Relaxed structures: AgCd2GaSe4

In AgCd2GaSe4, a fraction x of the Ga atoms was replaced by In. Every composition used one cell of 16 atoms with 2 of these sites, and the atoms and the lattice relaxed.

AgCd2GaSe4 (Fmm2), relaxed in HSE06 (VASP):
{"group": "Fmm2", "cell": {"a": 8.614, "b": 8.615, "c": 11.66}, "sites": [["Ag", "4a", 0, 0, 0.9999], ["Cd", "8b", 0.25, 0.25, 0.25], ["Ga", "4a", 0, 0, 0.5001], ["Se", "8c", 0, 0.2322, 0.6172], ["Se", "8d", 0.2321, 0, 0.3827]]}

AgCd2GaSe4 (Fmm2), relaxed in PBEsol (VASP):
{"group": "Fmm2", "cell": {"a": 8.495, "b": 8.498, "c": 11.625}, "sites": [["Ag", "4a", 0, 0, 0.9999], ["Cd", "8b", 0.25, 0.25, 0.25], ["Ga", "4a", 0, 0, 0.5001], ["Se", "8c", 0, 0.2364, 0.6166], ["Se", "8d", 0.2364, 0, 0.3834]]}

AgCd2GaSe4 (Fmm2), relaxed in r2SCAN (VASP):
{"group": "Fmm2", "cell": {"a": 8.604, "b": 8.604, "c": 11.612}, "sites": [["Ag", "4a", 0, 0, 0.0001], ["Cd", "8b", 0.25, 0.25, 0.25], ["Ga", "4a", 0, 0, 0.5], ["Se", "8c", 0, 0.2329, 0.6168], ["Se", "8d", 0.2329, 0, 0.3832]]}

Ag2Cd4InGaSe8 (Amm2), relaxed in PBEsol (VASP):
{"group": "Amm2", "cell": {"a": 8.552, "b": 8.547, "c": 11.817}, "sites": [["Ag", "2a", 0, 0, 0.0039], ["Ag", "2b", 0.5, 0, 0.495], ["Cd", "8f", 0.2546, 0.2499, 0.2501], ["Ga", "2b", 0.5, 0, 0.0016], ["In", "2a", 0, 0, 0.4991], ["Se", "4c", 0.251, 0, 0.6212], ["Se", "4c", 0.2644, 0, 0.1179], ["Se", "4d", 0, 0.2497, 0.8754], ["Se", "4e", 0.5, 0.2355, 0.8854]]}

Ag2Cd4InGaSe8 (Amm2), relaxed in r2SCAN (VASP):
{"group": "Amm2", "cell": {"a": 8.651, "b": 8.649, "c": 11.832}, "sites": [["Ag", "2a", 0, 0, 0.0045], ["Ag", "2b", 0.5, 0, 0.4945], ["Cd", "8f", 0.2549, 0.2498, 0.7501], ["Ga", "2b", 0.5, 0, 0.0016], ["In", "2a", 0, 0, 0.4988], ["Se", "4c", 0.2479, 0, 0.6213], ["Se", "4c", 0.2682, 0, 0.1184], ["Se", "4d", 0, 0.2472, 0.3749], ["Se", "4e", 0.5, 0.2321, 0.8855]]}

AgCd2InSe4 (Fmm2), relaxed in HSE06 (VASP):
{"group": "Fmm2", "cell": {"a": 8.71, "b": 8.715, "c": 12.075}, "sites": [["Ag", "4a", 0, 0, 0.0001], ["Cd", "8b", 0.25, 0.25, 0.25], ["In", "4a", 0, 0, 0.5], ["Se", "8c", 0, 0.2449, 0.623], ["Se", "8d", 0.2449, 0, 0.3769]]}

AgCd2InSe4 (Fmm2), relaxed in PBEsol (VASP):
{"group": "Fmm2", "cell": {"a": 8.602, "b": 8.605, "c": 12.006}, "sites": [["Ag", "4a", 0, 0, 0.9999], ["Cd", "8b", 0.25, 0.25, 0.25], ["In", "4a", 0, 0, 0.5], ["Se", "8c", 0, 0.2496, 0.6225], ["Se", "8d", 0.2495, 0, 0.3775]]}

AgCd2InSe4 (Fmm2), relaxed in r2SCAN (VASP):
{"group": "Fmm2", "cell": {"a": 8.697, "b": 8.699, "c": 12.053}, "sites": [["Ag", "4a", 0, 0, 0.9999], ["Cd", "8b", 0.25, 0.25, 0.25], ["In", "4a", 0, 0, 0.5], ["Se", "8c", 0, 0.2464, 0.6229], ["Se", "8d", 0.2463, 0, 0.3771]]}
